Trigonal VTi2Si2C5 from first principles

This crystal was modelled from NbTi2Si2C5 (P3m1; itself made from SiC by substitution) by replacing Nb by V.

The geometry is from r2SCAN (our DFT code, 500 eV cutoff) under symmetry constraints. Values from the hybrid HSE06 (our DFT code), PBEsol (our DFT code) and the machine-learned potential MACE-MPA-0 follow a separate relaxation.

Computing times, on virtual CPUs of a shared AMD EPYC server
Method | k-points | One run
r2SCAN (our DFT code) | 11×11×3 | 1.7 min on 1 CPU
PBEsol (our DFT code) | 11×11×3 | 62 s on 1 CPU
r2SCAN+SOC (VASP) | 11×11×3 | not given
revTPSS (VASP) | 11×11×3 | not given
HSE06 (our DFT code) | 10×10×3 | 64 s on 6 CPUs
MACE-MPA-0 | n/a | under 1 s on 1 CPU
PBEsol+DMFT (w2dynamics) | 14×14×4 | not given
One run is the wall time to compute the 10-atom cell from scratch, at fixed geometry with those k-points, plus any analysis of its bands, orbitals and charges, which differs between methods. DMFT's k-points and times are for primitive cells, which can have fewer atoms, and one run covers its bands and all the iterations of its loop.

r2SCAN tends to overstate a metal's moments. The formation energy's elemental references include diamond-cubic C. HSE06 tends to make a metal's bands too wide and its moments too large, so a GGA is often nearer to measurement. The density of states is a broadened average over interpolated bands, and can be 20% or more from the value at the Fermi level itself. The spins were started parallel, and another order may lie lower.

Property | r2SCAN | HSE06 | PBEsol | MACE-MPA-0
Formation energy (eV/atom) | −0.170 | −0.105 | −0.017 | −0.090
Spin moment per atom (μB) | 0.09 | 0.09 | 0.01 | n/a
Volume per atom (Å³) | 11.68 | 11.55 | 11.51 | 11.73
Bulk modulus (GPa) | 191 | n/a | 192 | 148
Density of states at E_F (states/eV per atom) | 0.37 | 0.20 | 0.52 | n/a
Shear modulus (GPa) | 73 | n/a | 63 | 66
Debye temperature from elasticity (K) | 649 | n/a | 605 | 616

It has no band gap in r2SCAN, and the states at the Fermi level are mainly V d and Ti d. It has none in HSE06 either. Dynamical mean-field theory (PBEsol+DMFT in w2dynamics; U = 3.7 eV and J = 0.57 eV on Ti d; U = 4.9 eV and J = 0.64 eV on V d) describes the paramagnet at 600 K. Such results depend on U and J. The paramagnet is a Fermi liquid. It has a mass enhancement of 1.2 and no large unscreened d moment.

At 0 K, PBEsol finds no imaginary vibration at the zone centre.

Trigonal, P3m1 (No. 156), with a = 3.189 Å, c = 13.252 Å
C 1a (0, 0, 0.9501), 1c (2/3, 1/3, 0.3348), 1b (1/3, 2/3, 0.1480), 1a (0, 0, 0.5510), 1b (1/3, 2/3, 0.7673)
Si 1a (0, 0, 0.8056), 1c (2/3, 1/3, 0.1934)
Ti 1a (0, 0, 0.3957), 1b (1/3, 2/3, 0.6052)
V 1b (1/3, 2/3, 0.9987)